Crystal record: GaAl3N2Bi2 (Cmm2)

This crystal was built from GaAl3N2Sb2 (Cmm2; itself made from GaAl3N4 by substitution) by replacing Sb by Bi.

We optimised the atoms and lattice with plane-wave r2SCAN in our DFT code, keeping the symmetry. For comparison we relaxed it with the hybrid HSE06 (our DFT code) and the machine-learned potential MACE-MPA-0.

Computing times, on virtual CPUs of a shared AMD EPYC server
Method | k-points | One run
r2SCAN (our DFT code) | 8×8×7 | 83 s on 1 CPU
MN15-L (VASP) | 8×8×7 | not given
r2SCAN+D3(BJ)+SOC (our DFT code) | 8×8×7 | 2.3 min on 2 CPUs
HISS (our DFT code) | 7×7×6 | 88 s on 6 CPUs
HSE06 (our DFT code) | 7×7×6 | 66 s on 6 CPUs
MACE-MPA-0 | n/a | under 1 s on 1 CPU
One run is the wall time to compute the 8-atom cell from scratch, at fixed geometry with those k-points, plus any analysis of its bands, orbitals and charges, which differs between methods.

A machine-learned potential finds that this structure, once disturbed, distorts and gains at least 35 meV per atom. HSE06 tends to make a metal's bands too wide and its moments too large, so a GGA is often nearer to measurement. The density of states is a broadened average over interpolated bands, and can be 20% or more from the value at the Fermi level itself.

The crystal is orthorhombic (Cmm2). Its primitive cell in fractional coordinates:
a, b, c = 5.258, 5.258, 5.986 Å; α, β, γ = 90°, 90°, 74.36°
N 0.3027 0.3027 0.745
N 0.6973 0.6973 0.745
Al 0.5 0 0.6055
Al 0.5 0.5 0.8791
Al 0 0.5 0.6055
Ga 0 0 0.8552
Bi 0.2395 0.7605 0.2824
Bi 0.7605 0.2395 0.2824

Property | r2SCAN | HSE06 | MACE-MPA-0
Formation energy (eV/atom) | −0.286 | −0.234 | −0.341
Volume per atom (Å³) | 19.92 | 19.89 | 20.03
Density of states at E_F (states/eV per atom) | 0.21 | 0.19 | n/a
Highest phonon at Γ (cm⁻¹) | 762 | 755 | 663

It has no band gap in r2SCAN. It has none in HISS or HSE06 either.

At 0 K, r2SCAN finds it unstable, with imaginary vibration at the zone centre (down to 92i cm⁻¹).